Relaxed structures: SrCuP

In SrCuP, every Cu atom was replaced by Ag or Au. Each began in the structure of SrCuP, and the atoms and the lattice relaxed within its symmetry.

SrCuP (P-6m2), relaxed in LDA (ABINIT):
{"group": "P-6m2", "cell": {"a": 3.977, "c": 4.259}, "sites": [["Cu", "1d", "1/3", "2/3", 0.5], ["P", "1f", "2/3", "1/3", 0.5], ["Sr", "1a", 0, 0, 0]]}

SrCuP (P-6m2), relaxed in MS-PBEl (VASP):
{"group": "P-6m2", "cell": {"a": 4.099, "c": 4.363}, "sites": [["Cu", "1d", "1/3", "2/3", 0.5], ["P", "1f", "2/3", "1/3", 0.5], ["Sr", "1a", 0, 0, 0]]}

SrAgP (P-6m2), relaxed in PBEsol (VASP):
{"group": "P-6m2", "cell": {"a": 4.306, "c": 4.268}, "sites": [["Ag", "1d", "1/3", "2/3", 0.5], ["P", "1f", "2/3", "1/3", 0.5], ["Sr", "1a", 0, 0, 0]]}

SrAgP (P-6m2), relaxed in MS-PBEl (VASP):
{"group": "P-6m2", "cell": {"a": 4.377, "c": 4.352}, "sites": [["Ag", "1d", "1/3", "2/3", 0.5], ["P", "1f", "2/3", "1/3", 0.5], ["Sr", "1a", 0, 0, 0]]}

SrAuP (P-6m2), relaxed in LDA (ABINIT):
{"group": "P-6m2", "cell": {"a": 4.216, "c": 4.264}, "sites": [["Au", "1d", "1/3", "2/3", 0.5], ["P", "1f", "2/3", "1/3", 0.5], ["Sr", "1a", 0, 0, 0]]}

SrAuP (P-6m2), relaxed in MS-PBEl (VASP):
{"group": "P-6m2", "cell": {"a": 4.306, "c": 4.408}, "sites": [["Au", "1d", "1/3", "2/3", 0.5], ["P", "1f", "2/3", "1/3", 0.5], ["Sr", "1a", 0, 0, 0]]}
